Relaxed structures: Y2BiO2

One point defect at a time was put into Y2BiO2: O vacancy; Y vacancy; Y interstitial. The perfect cell has 25 atoms. Its lattice was held, and the atoms relaxed.

A neutral O vacancy in Y2BiO2 (I4/mmm), 25-atom cell, relaxed in r2SCAN:
{"group": "I-4", "cell": {"a": 8.651, "c": 13.49}, "sites": [["Bi", "2a", 0, 0, 0], ["Bi", "8g", 0.0917, 0.6977, 0.4987], ["O", "2d", 0, 0.5, 0.75], ["O", "8g", 0.0962, 0.1991, 0.751], ["O", "8g", 0.0983, 0.2089, 0.2502], ["Y", "4e", 0, 0, 0.3315], ["Y", "8g", 0.1032, 0.7083, 0.1626], ["Y", "8g", 0.1034, 0.6992, 0.8322]]}

A neutral O vacancy in Y2BiO2 (I4/mmm), 25-atom cell, relaxed in PBE:
{"group": "I-4", "cell": {"a": 8.693, "c": 13.576}, "sites": [["Bi", "2a", 0, 0, 0], ["Bi", "8g", 0.0936, 0.6982, 0.4987], ["O", "2d", 0, 0.5, 0.75], ["O", "8g", 0.0962, 0.199, 0.7509], ["O", "8g", 0.0982, 0.209, 0.2501], ["Y", "4e", 0, 0, 0.3311], ["Y", "8g", 0.1031, 0.7077, 0.1633], ["Y", "8g", 0.1034, 0.6992, 0.8317]]}

A neutral Y vacancy in Y2BiO2 (I4/mmm), 25-atom cell, relaxed in r2SCAN:
{"group": "I4", "cell": {"a": 8.651, "c": 13.49}, "sites": [["Bi", "2a", 0, 0, 0.603], ["Bi", "8c", 0.0983, 0.6612, 0.0985], ["O", "4b", 0, 0.5, 0.3544], ["O", "8c", 0.094, 0.1985, 0.3463], ["O", "8c", 0.1082, 0.2103, 0.8477], ["Y", "2a", 0, 0, 0.2672], ["Y", "8c", 0.0935, 0.7076, 0.7783], ["Y", "8c", 0.1033, 0.7019, 0.4268]]}

A neutral Y vacancy in Y2BiO2 (I4/mmm), 25-atom cell, relaxed in PBE:
{"group": "I4", "cell": {"a": 8.693, "c": 13.576}, "sites": [["Bi", "2a", 0, 0, 0.6024], ["Bi", "8c", 0.0978, 0.6675, 0.0989], ["O", "4b", 0, 0.5, 0.355], ["O", "8c", 0.0938, 0.199, 0.3474], ["O", "8c", 0.1085, 0.2109, 0.846], ["Y", "2a", 0, 0, 0.269], ["Y", "8c", 0.0939, 0.7067, 0.7777], ["Y", "8c", 0.104, 0.7014, 0.4268]]}

A neutral Y interstitial in Y2BiO2 (I4/mmm), 25-atom cell, relaxed in r2SCAN:
26
Lattice="3.8689 7.7379 0 7.7379 -3.8689 0 -1.9345 5.8034 -6.7451" pbc="T T T"
Y 7.615 3.792 -4.555
Y 0.165 3.945 -4.554
Y 3.967 7.595 -4.555
Y 7.684 7.883 -4.556
Y 3.889 3.869 -3.786
O 5.857 0.098 -3.627
O 7.661 5.835 -3.628
O 1.924 7.64 -3.627
O 3.988 9.641 -3.627
O 7.76 1.935 -3.372
O 5.825 7.738 -3.373
O 3.859 1.837 -3.118
O 5.922 3.837 -3.118
O 1.857 3.901 -3.117
O 3.922 5.902 -3.119
Y 9.692 5.804 -2.96
Y 5.902 1.792 -2.19
Y 1.812 1.857 -2.19
Y 1.88 5.948 -2.189
Y 5.969 5.88 -2.191
Y 5.838 -1.936 0
Bi 8.105 0.052 0
Bi 3.85 0.335 0
Bi 7.425 3.83 0
Bi 3.885 3.861 0
Bi 3.943 7.394 0

A neutral Y interstitial in Y2BiO2 (I4/mmm), 25-atom cell, relaxed in PBE:
26
Lattice="3.8875 7.775 0 7.775 -3.8875 0 -1.9438 5.8313 -6.7881" pbc="T T T"
Y 7.649 3.811 -4.581
Y 0.167 3.963 -4.577
Y 3.984 7.63 -4.58
Y 7.722 7.923 -4.58
Y 3.906 3.887 -3.805
O 5.885 0.098 -3.653
O 7.697 5.864 -3.656
O 1.932 7.677 -3.655
O 4.005 9.687 -3.652
O 7.796 1.945 -3.393
O 5.852 7.776 -3.395
O 3.876 1.846 -3.133
O 1.865 3.92 -3.132
O 5.949 3.855 -3.136
O 3.941 5.93 -3.135
Y 9.737 5.831 -2.983
Y 5.928 1.799 -2.208
Y 1.818 1.867 -2.207
Y 5.998 5.906 -2.211
Y 1.89 5.98 -2.208
Y 5.875 -1.945 0
Bi 8.13 0.077 0
Bi 3.851 0.317 0
Bi 7.477 3.834 0
Bi 3.906 3.874 0
Bi 3.984 7.442 0
